Computed properties of MnVAlB2 (C2/m)

MnVAlB2 was built from Mn2AlB2 (Cmmm) by replacing 50% of the Mn by V in an ordered pattern.

Method
VASP relaxed the cell in r2SCAN, with PBE PAW potentials (B, Al, V_sv, Mn_pv), a 520 eV cutoff, Gaussian smearing of 0.1 eV. A copy was also relaxed with PBEsol (VASP) and the machine-learned potential MACE-MPA-0.

Computing times, on virtual CPUs of a shared Intel Xeon server
Method | k-points | One run
r2SCAN (VASP) | 8×8×6 | not given
r2SCAN (GPAW) | 8×8×6 | 2.5 min on 8 CPUs
PBEsol (VASP) | 8×8×6 | not given
TPSS (Quantum ESPRESSO) | 8×8×6 | not given
MACE-MPA-0 | n/a | under 1 s on 1 CPU
One run is the wall time to compute the 10-atom cell from scratch, at fixed geometry with those k-points, plus any analysis of its bands, orbitals and charges, which differs between methods.

The properties listed below are for a state with no moment on Mn. The formation energy's elemental references include antiferromagnetic fcc Mn. The density of states is a broadened average over interpolated bands, and can be 20% or more from the value at the Fermi level itself.

Structure
The crystal is monoclinic, C2/m (No. 12), with a = 5.854 Å, b = 5.880 Å, c = 5.686 Å, β = 105.1°. Its sites are B 8j (0.103, 0.246, 0.412); Al 4g (0, 0.251, 0); V 4i (0.325, 0, 0.294); Mn 4i (0.175, 0, 0.706).

Stability
At 0 K, MACE-MPA-0 finds no imaginary vibration in a supercell of 80 atoms. Its r2SCAN energy of mixing from Mn2AlB2 and V2AlB2 in the Cmmm structure is +8 meV/atom.

Properties
Property | Method and value
Formation energy (eV/atom) | r2SCAN gives −0.499, PBEsol gives −0.601, MACE-MPA-0 gives −0.558
Volume per atom (Å³) | r2SCAN gives 9.45, PBEsol gives 9.38, MACE-MPA-0 gives 9.61
Bulk modulus (GPa) | MACE-MPA-0 gives 220
Density of states within 0.4 eV of E_F (states/eV per atom) | r2SCAN gives 0.48, PBEsol gives 0.50

It has no band gap in r2SCAN, and the states at the Fermi level are mainly V d and Mn d.